Crystal record: Cs2TaF2Br4 (C2/m)

The starting structure is a calculated one, made by putting other elements into a structure from the Materials Project or the Crystallography Open Database and relaxing it with the learned potential PET-OMat.

The geometry is from r2SCAN (our DFT code, 500 eV cutoff) under symmetry constraints. Values from PBEsol (our DFT code) and r2SCAN+rVV10+SOC (our DFT code) follow a separate relaxation.

Computing times, on virtual CPUs of a shared AMD EPYC server
Method | k-points | One run
r2SCAN (our DFT code) | 6×6×6 | 2.4 min on 1 CPU
r2SCAN (VASP) | 6×6×6 | not given
PBEsol (our DFT code) | 6×6×6 | 64 s on 1 CPU
r2SCAN+rVV10+SOC (our DFT code) | 6×6×6 | 83 s on 4 CPUs
HSE06 (our DFT code) | 6×6×6 | 50 s on 8 CPUs
One run is the wall time to compute the 9-atom cell from scratch, at fixed geometry with those k-points, plus any analysis of its bands, orbitals and charges, which differs between methods.

The formation energy's elemental references include the Br2 molecule. The density of states is a broadened average over interpolated bands, and can be 20% or more from the value at the Fermi level itself.

The crystal is monoclinic (C2/m). Its primitive cell in fractional coordinates:
a, b, c = 7.439, 7.439, 7.383 Å; α, β, γ = 117.43°, 117.43°, 93.79°
F 0.1418 0.1418 0.4167
F 0.8582 0.8582 0.5833
Br 0.7603 0.2397 0.5
Br 0.2397 0.7603 0.5
Br 0.2803 0.2803 0.9665
Br 0.7197 0.7197 0.0335
Cs 0.7858 0.2142 0
Cs 0.2142 0.7858 0
Ta 0 0 0.5

Formation energy (eV/atom): r2SCAN gives −2.221, PBEsol gives −2.021, r2SCAN+rVV10+SOC gives −2.276
Volume per atom (Å³): r2SCAN gives 33.46, PBEsol gives 32.09, r2SCAN+rVV10+SOC gives 31.38
Bulk modulus (GPa): PBEsol gives 9
Density of states at E_F (states/eV per atom): r2SCAN gives 0.52, PBEsol gives 0.49, r2SCAN+rVV10+SOC gives 0.50

It has no band gap in r2SCAN, and the states at the Fermi level are mainly Ta d. It has none in HSE06 either. The machine-learned potential SevenNet-0 disagrees on the volume per atom, giving 35.89 Å³.

At 0 K, PBEsol finds no imaginary vibration at the zone centre, though the machine-learned potential SevenNet-0 finds a vibration that is very soft or unstable.